Relaxed structures: GaAlP2

One point defect at a time was put into GaAlP2: P vacancy (next to 2 Al, 1 Ga and 1 P); P-on-Ga antisite. The perfect cell has 48 atoms. Its lattice was held, and the atoms relaxed.

A neutral P vacancy (next to 2 Al, 1 Ga and 1 P) in GaAlP2 (P2/m), 48-atom cell, relaxed in r2SCAN:
47
Lattice="6.6741 7.7102 0.0011 2.2237 -7.7102 -6.4626 -4.4504 7.7102 -6.4637" pbc="T T T"
P 4.537 7.754 -11.851
Al 0.168 0.242 -11.127
Al 0.171 3.629 -11.093
Ga 3.391 5.814 -10.952
Ga 3.329 -1.937 -8.461
Al 0.015 0.037 -8.475
Al 0.019 3.83 -8.468
Ga -3.369 5.762 -8.461
Ga 3.319 5.811 -8.464
Ga 3.321 9.639 -8.464
Ga 3.329 1.929 -8.397
Al 6.653 3.861 -8.416
Al -0.117 7.84 -8.324
P 2.216 -3.866 -7.593
P 2.221 -0.007 -7.579
P -1.121 1.936 -7.595
P 5.557 1.919 -7.566
P 2.227 3.868 -7.579
P -1.122 5.782 -7.625
P 5.55 5.806 -7.592
P 2.17 7.733 -7.58
P 2.173 11.543 -7.578
P -1.266 9.622 -7.125
P 2.316 -3.895 -5.382
P 5.592 -1.987 -5.351
P 2.227 -0.009 -5.354
P -1.103 1.958 -5.368
P 2.227 3.855 -5.354
P 5.576 5.776 -5.363
P -1.111 5.853 -5.408
P 2.182 7.739 -5.366
P 2.186 11.549 -5.364
P 5.573 1.896 -5.339
Ga 1.15 -1.958 -4.481
Al 4.444 -0.027 -4.474
Ga 1.124 1.925 -4.471
Ga 7.814 1.926 -4.492
Al 4.447 3.824 -4.475
Al -2.237 3.898 -4.53
Ga 1.108 5.784 -4.491
Al 4.444 7.729 -4.528
Ga 1.035 9.645 -4.418
Ga 1.171 1.923 -1.974
Al 4.433 7.693 -1.954
Al 4.336 3.714 -1.844
P -0.005 0.001 -1.137
P 3.326 5.757 -1.101

A neutral P vacancy (next to 2 Al, 1 Ga and 1 P) in GaAlP2 (P2/m), 48-atom cell, relaxed in PBEsol:
47
Lattice="6.6522 7.6857 0.0014 2.2161 -7.6857 -6.4519 -4.4361 7.6857 -6.4534" pbc="T T T"
P 4.544 7.731 -11.826
Al 0.22 0.284 -11.162
Al 0.232 3.553 -11.138
Ga 3.391 5.802 -10.935
Al 0.016 0.04 -8.496
Al 0.025 3.817 -8.501
Ga 3.299 5.795 -8.453
Ga 3.307 9.608 -8.45
Ga 3.315 -1.93 -8.449
Ga 3.315 1.922 -8.394
Al 6.626 3.846 -8.404
Ga -3.367 5.742 -8.448
Al -0.14 7.847 -8.287
P 2.209 -3.854 -7.576
P 2.21 -0.007 -7.572
P -1.114 1.935 -7.597
P 5.534 1.909 -7.552
P 2.216 3.855 -7.573
P -1.12 5.765 -7.625
P 5.526 5.793 -7.584
P 2.149 7.713 -7.563
P 2.156 11.501 -7.559
P -1.296 9.6 -6.964
P 2.334 -3.884 -5.368
P -1.092 1.956 -5.366
P -1.107 5.83 -5.409
P 5.562 5.757 -5.354
P 2.16 7.724 -5.351
P 5.578 -1.981 -5.33
P 2.217 -0.009 -5.346
P 5.565 1.887 -5.325
P 2.22 3.843 -5.347
P 2.163 11.501 -5.346
Ga 1.154 -1.958 -4.473
Al 4.425 -0.022 -4.451
Ga 1.129 1.92 -4.46
Ga 7.803 1.921 -4.484
Al 4.433 3.806 -4.459
Al -2.236 3.883 -4.524
Ga 1.104 5.764 -4.486
Al 4.426 7.71 -4.525
Ga 0.953 9.612 -4.427
Ga 1.18 1.92 -1.958
Al 4.42 7.667 -1.956
Al 4.304 3.683 -1.82
P -0.001 0.003 -1.131
P 3.311 5.736 -1.089

A neutral P-on-Ga antisite in GaAlP2 (P2/m), 48-atom cell, relaxed in r2SCAN:
48
Lattice="6.6741 7.7102 0.0011 2.2237 -7.7102 -6.4626 -4.4504 7.7102 -6.4637" pbc="T T T"
P 1.051 1.921 -11.805
P 4.433 7.698 -11.812
Al -0.019 -0.032 -10.964
Al -0.013 3.874 -10.964
Ga 3.302 5.798 -10.905
Ga 3.349 -1.951 -8.456
Ga 3.347 1.919 -8.459
Ga -3.337 5.787 -8.451
Ga 3.329 9.642 -8.457
Al -0.015 0.002 -8.416
Al -0.019 3.854 -8.415
Al 6.68 3.871 -8.412
Ga 3.339 5.803 -8.431
Al -0.007 7.718 -8.412
P 2.227 -3.861 -7.566
P 2.227 -0.013 -7.615
P -1.119 1.928 -7.573
P 5.573 1.927 -7.608
P 2.222 3.86 -7.613
P -1.115 5.786 -7.574
P 5.559 5.787 -7.563
P -1.115 9.638 -7.55
P 2.221 11.558 -7.553
P 2.212 7.735 -7.54
P 5.551 -1.925 -5.351
P 2.231 0.006 -5.373
P -1.091 1.931 -5.357
P 5.548 1.934 -5.372
P 2.234 3.853 -5.378
P -1.111 5.78 -5.361
P 5.562 5.789 -5.35
P 2.219 -3.865 -5.348
P 2.246 7.704 -5.315
P 2.25 11.588 -5.332
P 1.12 9.635 -4.572
Ga 1.116 -1.927 -4.474
Al 4.449 0.01 -4.514
Ga 1.13 1.927 -4.473
Ga 7.77 1.922 -4.47
Al -2.191 3.845 -4.498
Al 4.454 3.86 -4.512
Ga 1.099 5.762 -4.46
Al 4.487 7.728 -4.491
Ga 1.109 1.924 -1.986
Al 4.449 3.847 -1.947
Al 4.456 7.694 -1.946
P 0.002 -0.004 -1.104
P 3.339 5.775 -1.105

A neutral P-on-Ga antisite in GaAlP2 (P2/m), 48-atom cell, relaxed in PBEsol:
48
Lattice="6.6522 7.6857 0.0014 2.2161 -7.6857 -6.4519 -4.4361 7.6857 -6.4534" pbc="T T T"
P 1.076 1.913 -11.777
P 4.421 7.674 -11.792
Al -0.014 -0.034 -10.941
Al -0.006 3.863 -10.941
Ga 3.292 5.78 -10.883
Ga 3.331 1.912 -8.452
Ga 3.338 -1.945 -8.443
Al -0.015 0.003 -8.401
Al -0.022 3.841 -8.401
Al 6.657 3.86 -8.398
Ga -3.328 5.768 -8.439
Ga 3.326 5.786 -8.414
Al -0.008 7.693 -8.403
Ga 3.316 9.611 -8.447
P 2.222 -3.849 -7.554
P 2.22 -0.016 -7.602
P -1.12 1.921 -7.56
P 5.551 1.921 -7.599
P 2.214 3.848 -7.602
P -1.116 5.768 -7.564
P 5.538 5.769 -7.549
P 2.203 7.713 -7.53
P -1.109 9.607 -7.536
P 2.215 11.522 -7.545
P 2.222 0.006 -5.364
P 5.53 1.931 -5.366
P 2.225 3.844 -5.37
P -1.111 5.757 -5.353
P 2.216 -3.857 -5.338
P 5.535 -1.915 -5.342
P -1.084 1.925 -5.347
P 5.544 5.774 -5.34
P 2.227 7.685 -5.305
P 2.23 11.546 -5.325
P 1.113 9.606 -4.56
Ga 1.115 -1.922 -4.466
Al 4.434 0.013 -4.506
Ga 1.131 1.923 -4.463
Ga 7.743 1.914 -4.464
Al -2.191 3.828 -4.488
Al 4.438 3.851 -4.504
Ga 1.091 5.743 -4.452
Al 4.468 7.709 -4.48
Ga 1.107 1.917 -1.98
Al 4.435 3.832 -1.95
Al 4.441 7.668 -1.944
P 0.004 -0.005 -1.103
P 3.327 5.754 -1.104
